Relaxed structures: Li2TaNbO6

A uniaxial stress strained Li2TaNbO6 along [010]. Positive strain is tensile. Indices refer to the conventional cell of the ordered crystal (C2). The atoms and the rest of the lattice relaxed, so that the only stress is the imposed one.

Li2TaNbO6 (C2), +1.2% uniaxial strain along [010], relaxed in PBEsol (VASP):
{"group": "C2", "cell": {"a": 5.018, "b": 9.71, "c": 5.043, "beta": 101.76}, "sites": [["Li", "2b", 0, 0.3366, 0.5], ["Li", "2b", 0, 0.6622, 0.5], ["Nb", "2a", 0, 0.156, 0], ["O", "4c", 0.1981, 0.0003, 0.204], ["O", "4c", 0.2461, 0.208, 0.765], ["O", "4c", 0.2467, 0.7923, 0.7628], ["Ta", "2a", 0, 0.8442, 0]]}

Li2TaNbO6 (C2), +2.4% uniaxial strain along [010], relaxed in PBEsol (VASP):
{"group": "C2", "cell": {"a": 4.998, "b": 9.825, "c": 5.042, "beta": 101.15}, "sites": [["Li", "2b", 0, 0.3347, 0.5], ["Li", "2b", 0, 0.6642, 0.5], ["Nb", "2a", 0, 0.1549, 0], ["O", "4c", 0.1966, 0.0002, 0.2018], ["O", "4c", 0.2465, 0.2094, 0.7656], ["O", "4c", 0.247, 0.7909, 0.7631], ["Ta", "2a", 0, 0.8452, 0]]}

Li2TaNbO6 (C2), +3.6% uniaxial strain along [010], relaxed in PBEsol (VASP):
{"group": "C2", "cell": {"a": 4.979, "b": 9.94, "c": 5.042, "beta": 100.55}, "sites": [["Li", "2b", 0, 0.3327, 0.5], ["Li", "2b", 0, 0.6664, 0.5], ["Nb", "2a", 0, 0.1539, 0], ["O", "4c", 0.1951, 0.0002, 0.1996], ["O", "4c", 0.2469, 0.2106, 0.7663], ["O", "4c", 0.2474, 0.7897, 0.7635], ["Ta", "2a", 0, 0.8462, 0]]}

Li2TaNbO6 (C2), +3.6% uniaxial strain along [010], other dimensions held, relaxed in PBEsol (VASP):
{"group": "C2", "cell": {"a": 5.039, "b": 9.94, "c": 5.045, "beta": 102.4}, "sites": [["Li", "2b", 0, 0.3354, 0.5], ["Li", "2b", 0, 0.6635, 0.5], ["Nb", "2a", 0, 0.155, 0], ["O", "4c", 0.1975, 0.0001, 0.2019], ["O", "4c", 0.24, 0.2109, 0.7657], ["O", "4c", 0.2405, 0.7894, 0.7632], ["Ta", "2a", 0, 0.8452, 0]]}
